Relaxed structures: Co2NiCu2Al5

The amount of Si in Co2NiCu2Al5 was varied, by putting it in place of one Al atom (site 2 of 5) in cells of 20 and 10 atoms. In each cell the atoms and the lattice relaxed.

Si substituting for Al (site 2 of 5) in Co2NiCu2Al5 (P4mm), 10% Si, spin-polarized, relaxed in PBEsol (VASP):
20
Lattice="2.8561 -2.8561 0 2.8561 2.8561 0 -2.8561 0 14.6039" pbc="T T T"
Cu 1.428 -1.428 1.507
Cu 1.428 1.428 1.507
Al 2.856 0 3.006
Si 0 0 3.07
Ni 1.428 -1.428 4.354
Ni 1.428 1.428 4.354
Al 0 0 5.862
Al 2.856 0 5.857
Co 1.428 -1.428 7.245
Co 1.428 1.428 7.245
Al 0 0 8.632
Al 2.856 0 8.631
Cu 1.428 -1.428 10.205
Cu 1.428 1.428 10.205
Al 0 0 11.776
Al 2.856 0 11.77
Co 1.428 -1.428 13.178
Co 1.428 1.428 13.178
Al 0 0 14.54
Al 2.856 0 14.522

Si substituting for Al (site 2 of 5) in Co2NiCu2Al5 (P4mm), 20% Si, spin-polarized, relaxed in PBEsol (VASP):
10
Lattice="-2.8802 0 0 0 -2.8802 0 0 0 14.3307" pbc="T T T"
Cu -1.44 -1.44 1.499
Si 0 0 2.974
Ni -1.44 -1.44 4.199
Al 0 0 5.73
Co -1.44 -1.44 7.088
Al 0 0 8.47
Cu -1.44 -1.44 10.021
Al 0 0 11.566
Co -1.44 -1.44 12.975
Al 0 0 14.297
